Crystal record: TiCuAl2 (P-6m2)

This crystal was built from TiAgAl2 (P-6m2; itself made from Ag by substitution) by replacing Ag by Cu.

We optimised the atoms and lattice with plane-wave PBEsol, keeping the symmetry. For comparison we relaxed it with the machine-learned potential PET-MAD-S 1.6.

Computing times, on virtual CPUs of a shared Intel Xeon (Granite Rapids) server
Method | k-points | One run
PBEsol | 15×15×4 | 28 s on 1 CPU
r2SCAN | 15×15×4 | 20 s on 1 CPU
PET-MAD-S 1.6 | n/a | under 1 s on 1 CPU
One run is the wall time to compute the 4-atom cell from scratch, at fixed geometry with those k-points, plus any analysis of its bands, orbitals and charges, which differs between methods.

The plasma energy is the unscreened one, from the bands' slopes on the Fermi surface, which was sampled on a fine grid of its own, and not on the k-mesh. It is not the plasmon's energy, which is shifted by transitions between bands. Among metals that have been measured, Drude fits to optical data mostly come within 10% of such values for simple and noble metals. They are up to about 40% lower for transition metals and their compounds, and lower still for strongly correlated ones. The mean over directions is a root mean square, and can be far from the value in any one direction: here the values in the basal plane and along c differ by a factor of up to 2.9. The resistivity is only the part that phonons cause in a perfect, ordered crystal, by the Boltzmann equation with harmonic phonons and no thermal expansion. In tests, half of 39 compounds measured 1.2 to 2 times PBEsol's, in part from their defects. A third measured more, carbides often several times as much, and a few somewhat less. The mean over directions is the inverse of the mean conductivity, and is near a polycrystal's value.

Method | Formation energy (eV/atom) | Volume per atom (Å³) | Resistivity from phonons at 300 K (mean over directions), in μΩ cm | Drude plasma energy (mean over directions), in eV
PBEsol | −0.246 | 14.67 | 18.5 | 4.20
PET-MAD-S 1.6 | −0.204 | 14.72 | n/a | n/a

It has no band gap in PBEsol, and the states at the Fermi level are mainly Ti d and Al p. The force field EAM disagrees on the volume per atom, giving 16.00 Å³.

At 0 K, PBEsol finds no imaginary vibration in a supercell of 72 atoms.

data_TiCuAl2
_symmetry_space_group_name_H-M 'P-6m2'
_symmetry_Int_Tables_number 187
_cell_length_a 2.815
_cell_length_b 2.815
_cell_length_c 8.553
_cell_angle_alpha 90
_cell_angle_beta 90
_cell_angle_gamma 120
loop_
_atom_site_label
_atom_site_fract_x
_atom_site_fract_y
_atom_site_fract_z
Al1 0.3333 0.6667 0.2671
Ti1 0.6667 0.3333 0
Cu1 0.6667 0.3333 0.5